Relaxed structures: Hf3ZrO8

Biaxial strain was applied to Hf3ZrO8 in the (001) plane. Positive strain is tensile. Indices refer to the conventional cell of the ordered crystal (C2/m). On the tetragonal axes of the simpler crystal in which Zr and Hf aren't told apart, (001) is of the type {100}. The atoms and the rest of the lattice relaxed, so that the only stress is the imposed one.

Hf3ZrO8 (C2/m), relaxed in LDA (GPAW):
{"group": "C2/m", "cell": {"a": 9.578, "b": 6.383, "c": 4.789, "beta": 90.07}, "sites": [["Hf", "2a", 0, 0, 0], ["Hf", "4f", 0.25, 0.25, 0.5], ["O", "4i", 0.1525, 0.5, 0.6938], ["O", "4i", 0.1528, 0, 0.6957], ["O", "8j", 0.0975, 0.2491, 0.195], ["Zr", "2b", 0, 0.5, 0]]}

Hf3ZrO8 (C2/m), -1% biaxial strain in the (001) plane, relaxed in LDA (GPAW):
{"group": "C2/m", "cell": {"a": 9.482, "b": 6.319, "c": 4.852, "beta": 90.07}, "sites": [["Hf", "2a", 0, 0, 0], ["Hf", "4f", 0.25, 0.25, 0.5], ["O", "4i", 0.1502, 0.5, 0.6906], ["O", "4i", 0.1505, 0, 0.6925], ["O", "8j", 0.0998, 0.2492, 0.1919], ["Zr", "2b", 0, 0.5, 0]]}

Hf3ZrO8 (C2/m), -2% biaxial strain in the (001) plane, relaxed in LDA (GPAW):
{"group": "C2/m", "cell": {"a": 9.386, "b": 6.255, "c": 4.913, "beta": 90.07}, "sites": [["Hf", "2a", 0, 0, 0], ["Hf", "4f", 0.25, 0.25, 0.5], ["O", "4i", 0.1473, 0.5, 0.6867], ["O", "4i", 0.1476, 0, 0.6886], ["O", "8j", 0.1026, 0.2492, 0.1881], ["Zr", "2b", 0, 0.5, 0]]}

Hf3ZrO8 (C2/m), -3% biaxial strain in the (001) plane, relaxed in LDA (GPAW):
{"group": "C2/m", "cell": {"a": 9.29, "b": 6.191, "c": 4.972, "beta": 90.07}, "sites": [["Hf", "2a", 0, 0, 0], ["Hf", "4f", 0.25, 0.25, 0.5], ["O", "4i", 0.1441, 0.5, 0.6824], ["O", "4i", 0.1444, 0, 0.6843], ["O", "8j", 0.1058, 0.2493, 0.1838], ["Zr", "2b", 0, 0.5, 0]]}

Hf3ZrO8 (C2/m), -3% biaxial strain in the (001) plane, other dimensions held, relaxed in LDA (GPAW):
{"group": "C2/m", "cell": {"a": 9.29, "b": 6.191, "c": 4.79, "beta": 90.07}, "sites": [["Hf", "2a", 0, 0, 0], ["Hf", "4f", 0.25, 0.25, 0.5], ["O", "4i", 0.1386, 0.5, 0.6708], ["O", "4i", 0.1389, 0, 0.6722], ["O", "8j", 0.1113, 0.2494, 0.1716], ["Zr", "2b", 0, 0.5, 0]]}
